Relaxed structures: Ge3Si

In Ge3Si, every Ge atom was replaced by Sn or Pb. Each began in the structure of Ge3Si, and the atoms and the lattice relaxed within its symmetry.

Sn3Si (P3m1), relaxed in PBE (Quantum ESPRESSO):
{"group": "P3m1", "cell": {"a": 4.478, "c": 14.822}, "sites": [["Si", "1a", 0, 0, 0.6052], ["Si", "1b", "1/3", "2/3", 0.6435], ["Sn", "1a", 0, 0, 0.0879], ["Sn", "1a", 0, 0, 0.4282], ["Sn", "1a", 0, 0, 0.8963], ["Sn", "1b", "1/3", "2/3", 0.8223], ["Sn", "1c", "2/3", "1/3", 0.1619], ["Sn", "1c", "2/3", "1/3", 0.3547]]}
